Relaxed structures: ZnO

In ZnO, a fraction x of the Zn atoms was replaced by Cu. Every composition used one cell of 8 atoms with 4 of these sites, and the atoms and the lattice relaxed.

ZnO (Fm-3m), relaxed in vdW-DF3-opt1 (Quantum ESPRESSO):
{"group": "Fm-3m", "cell": {"a": 4.275}, "sites": [["O", "4a", 0, 0, 0], ["Zn", "4b", 0, 0, 0.5]]}

ZnO (Fm-3m), relaxed in vdW-DF-C09 (SIESTA):
{"group": "Fm-3m", "cell": {"a": 4.277}, "sites": [["O", "4a", 0, 0, 0], ["Zn", "4b", 0, 0, 0.5]]}

Zn3CuO4 (Pm-3m), unstable to distortion according to a learned potential, relaxed in r2SCAN+D3(BJ) (our DFT code):
{"group": "Pm-3m", "cell": {"a": 4.231}, "sites": [["Cu", "1b", 0.5, 0.5, 0.5], ["O", "1a", 0, 0, 0], ["O", "3c", 0, 0.5, 0.5], ["Zn", "3d", 0, 0, 0.5]]}

Zn3CuO4 (Pm-3m), unstable to distortion according to a learned potential, relaxed in rVV10 (our DFT code):
{"group": "Pm-3m", "cell": {"a": 4.331}, "sites": [["Cu", "1b", 0.5, 0.5, 0.5], ["O", "1a", 0, 0, 0], ["O", "3c", 0, 0.5, 0.5], ["Zn", "3d", 0, 0, 0.5]]}

Zn3CuO4 (Pm-3m), unstable to distortion according to a learned potential, relaxed in vdW-DF3-opt1 (Quantum ESPRESSO):
{"group": "Pm-3m", "cell": {"a": 4.254}, "sites": [["Cu", "1b", 0.5, 0.5, 0.5], ["O", "1a", 0, 0, 0], ["O", "3c", 0, 0.5, 0.5], ["Zn", "3d", 0, 0, 0.5]]}

Zn3CuO4 (Pm-3m), unstable to distortion according to a learned potential, relaxed in HSE06+D3(BJ) (our DFT code):
{"group": "Pm-3m", "cell": {"a": 4.215}, "sites": [["Cu", "1b", 0.5, 0.5, 0.5], ["O", "1a", 0, 0, 0], ["O", "3c", 0, 0.5, 0.5], ["Zn", "3d", 0, 0, 0.5]]}

Zn3CuO4 (Pm-3m), unstable to distortion according to a learned potential, relaxed in vdW-DF-C09 (SIESTA):
{"group": "Pm-3m", "cell": {"a": 4.253}, "sites": [["Cu", "1b", 0.5, 0.5, 0.5], ["O", "1a", 0, 0, 0], ["O", "3c", 0, 0.5, 0.5], ["Zn", "3d", 0, 0, 0.5]]}

ZnCuO2 (P4/mmm), relaxed in r2SCAN+D3(BJ) (our DFT code):
{"group": "P4/mmm", "cell": {"a": 2.982, "c": 4.2}, "sites": [["Cu", "1d", 0.5, 0.5, 0.5], ["O", "1b", 0, 0, 0.5], ["O", "1c", 0.5, 0.5, 0], ["Zn", "1a", 0, 0, 0]]}

ZnCuO2 (P4/mmm), relaxed in rVV10 (our DFT code):
{"group": "P4/mmm", "cell": {"a": 3.053, "c": 4.297}, "sites": [["Cu", "1d", 0.5, 0.5, 0.5], ["O", "1b", 0, 0, 0.5], ["O", "1c", 0.5, 0.5, 0], ["Zn", "1a", 0, 0, 0]]}

ZnCuO2 (P4/mmm), relaxed in vdW-DF3-opt1 (Quantum ESPRESSO):
{"group": "P4/mmm", "cell": {"a": 2.997, "c": 4.221}, "sites": [["Cu", "1d", 0.5, 0.5, 0.5], ["O", "1b", 0, 0, 0.5], ["O", "1c", 0.5, 0.5, 0], ["Zn", "1a", 0, 0, 0]]}

ZnCuO2 (P4/mmm), relaxed in rev-vdW-DF2 (VASP):
{"group": "P4/mmm", "cell": {"a": 3.018, "c": 4.253}, "sites": [["Cu", "1d", 0.5, 0.5, 0.5], ["O", "1b", 0, 0, 0.5], ["O", "1c", 0.5, 0.5, 0], ["Zn", "1a", 0, 0, 0]]}

ZnCuO2 (P4/mmm), relaxed in r2SCAN+rVV10 (VASP):
{"group": "P4/mmm", "cell": {"a": 2.99, "c": 4.214}, "sites": [["Cu", "1d", 0.5, 0.5, 0.5], ["O", "1b", 0, 0, 0.5], ["O", "1c", 0.5, 0.5, 0], ["Zn", "1a", 0, 0, 0]]}

ZnCuO2 (P4/mmm), relaxed in HSE06+D3(BJ) (our DFT code):
{"group": "P4/mmm", "cell": {"a": 2.977, "c": 4.161}, "sites": [["Cu", "1d", 0.5, 0.5, 0.5], ["O", "1b", 0, 0, 0.5], ["O", "1c", 0.5, 0.5, 0], ["Zn", "1a", 0, 0, 0]]}

ZnCu3O4 (Pm-3m), unstable to distortion according to a learned potential, relaxed in r2SCAN+D3(BJ) (our DFT code):
{"group": "Pm-3m", "cell": {"a": 4.19}, "sites": [["Cu", "3c", 0, 0.5, 0.5], ["O", "1b", 0.5, 0.5, 0.5], ["O", "3d", 0, 0, 0.5], ["Zn", "1a", 0, 0, 0]]}

ZnCu3O4 (Pm-3m), unstable to distortion according to a learned potential, relaxed in rVV10 (our DFT code):
{"group": "Pm-3m", "cell": {"a": 4.29}, "sites": [["Cu", "3c", 0, 0.5, 0.5], ["O", "1b", 0.5, 0.5, 0.5], ["O", "3d", 0, 0, 0.5], ["Zn", "1a", 0, 0, 0]]}

ZnCu3O4 (Pm-3m), unstable to distortion according to a learned potential, relaxed in vdW-DF3-opt1 (Quantum ESPRESSO):
{"group": "Pm-3m", "cell": {"a": 4.21}, "sites": [["Cu", "3c", 0, 0.5, 0.5], ["O", "1b", 0.5, 0.5, 0.5], ["O", "3d", 0, 0, 0.5], ["Zn", "1a", 0, 0, 0]]}

ZnCu3O4 (Pm-3m), unstable to distortion according to a learned potential, relaxed in HSE06+D3(BJ) (our DFT code):
{"group": "Pm-3m", "cell": {"a": 4.172}, "sites": [["Cu", "3c", 0, 0.5, 0.5], ["O", "1b", 0.5, 0.5, 0.5], ["O", "3d", 0, 0, 0.5], ["Zn", "1a", 0, 0, 0]]}

CuO (Fm-3m), relaxed in r2SCAN+D3(BJ) (our DFT code):
{"group": "Fm-3m", "cell": {"a": 4.169}, "sites": [["Cu", "4b", 0, 0, 0.5], ["O", "4a", 0, 0, 0]]}

CuO (Fm-3m), relaxed in rVV10 (our DFT code):
{"group": "Fm-3m", "cell": {"a": 4.269}, "sites": [["Cu", "4b", 0, 0, 0.5], ["O", "4a", 0, 0, 0]]}

CuO (Fm-3m), relaxed in vdW-DF3-opt1 (Quantum ESPRESSO):
{"group": "Fm-3m", "cell": {"a": 4.188}, "sites": [["Cu", "4b", 0, 0, 0.5], ["O", "4a", 0, 0, 0]]}

CuO (Fm-3m), relaxed in r2SCAN+rVV10 (VASP):
{"group": "Fm-3m", "cell": {"a": 4.178}, "sites": [["Cu", "4b", 0, 0, 0.5], ["O", "4a", 0, 0, 0]]}

CuO (Fm-3m), relaxed in HSE06+D3(BJ) (our DFT code):
{"group": "Fm-3m", "cell": {"a": 4.149}, "sites": [["Cu", "4b", 0, 0, 0.5], ["O", "4a", 0, 0, 0]]}
